Magnetic moments of PtFe2O4 (Imma)

The starting structure is that of Co2SnO4 (Imma), with Co replaced by Fe, and Sn replaced by Pt.

VASP relaxed the atoms and the lattice in PBE+U, with PBE PAW potentials (O, Fe_pv, Pt), a 520 eV cutoff, Gaussian smearing of 0.05 eV, U = 5.3 eV on Fe d and 5×5×5 k-points along the computed cell's own vectors. r2SCAN was run once at that geometry, with no U, from the same starting spins. The spins are collinear and spin–orbit coupling is left out, so no moment has an orbital part. An atom's moment is the part within a sphere round it, so the atoms' moments needn't add up to the cell's. In a test, such moments on V to Ni lay typically 0.2 to 0.4 μB from measured ordered moments. In a test, a search of spin orders like the one below ended with antiparallel spins for three in four known antiferromagnets, and with parallel ones for seven in eight ferromagnets.

Computing times, on virtual CPUs of a shared Intel Xeon server
Method | k-points | Work | Runs | Total CPU time
PBE+U (VASP) | 5×5×5 | 1 cell of 14 atoms, relaxed | 9 | 4.8 h
r2SCAN (VASP) | 5×5×5 | 1 cell of 14 atoms, fixed geometry | 1 | 36 min
A total includes any relaxation, mostly from another method's geometry, and further runs for band edges, spin states, other properties or references, whose cells and meshes can differ.

The PBE+U formation energy is against the pure elements, each relaxed by the same method but with no U on Fe. It includes the fitted corrections of Wang et al. (2021) that the Materials Project uses: −0.687 eV for each O and −2.256 eV for each Fe. In a test on known compounds, such values lay typically 0.05 eV per atom from measured enthalpies, and over 0.18 in one case of ten. It doesn't show whether the crystal is stable against other compounds.

Property | Method and value
Net spin moment of the 14-atom cell | PBE+U gives 0.00 μB, r2SCAN gives 0.20 μB
Formation energy | PBE+U gives −1.307 eV/atom
Volume | PBE+U gives 12.04 Å³ per atom

In PBE+U the state given has antiparallel spins that cancel, and a gap at the computed k-points. Its spins started with sizes of 5 μB on Fe. The crystal was first relaxed from a start with parallel spins, and two other patterns of signs were then tried at that geometry. The lower lay 31 meV per atom of Fe below the first state, so it was relaxed in its turn and is the one given. The first had parallel spins, with a net moment of 16.00 μB for this cell. An order that wasn't tried may lie lower. The relaxation kept the symmetry of the atoms and their starting spins. Any distortions of under 0.02 Å were then averaged out.

The crystal is orthorhombic (Imma). Its 14-atom cell in POSCAR format:
PtFe2O4
1.0
-3.0204 3.1604 4.4141
3.0204 -3.1604 4.4141
3.0204 3.1604 -4.4141
O Fe Pt
8 4 2
Direct
0.2517 0.2815 0.5298
0.2517 0.7219 0.9702
0.2484 0.2681 0.9803
0.7877 0.2681 0.5197
0.2123 0.7319 0.4803
0.7516 0.7319 0.0197
0.7483 0.2781 0.0298
0.7483 0.7185 0.4702
0.5958 0.8458 0.75
0.4042 0.1542 0.25
0 0 0.5
0 0.5 0
0.5 0.5 0
0 0.5 0.5

Spin moments in μB, in the same order of atoms:
PBE+U: 0.00 0.00 −0.02 −0.02 −0.02 −0.02 0.00 0.00 3.69 3.69 −3.72 −3.72 0.03 0.03
r2SCAN: 0.00 0.00 0.03 0.03 0.03 0.03 0.00 0.00 −3.57 −3.57 3.69 3.69 −0.01 −0.01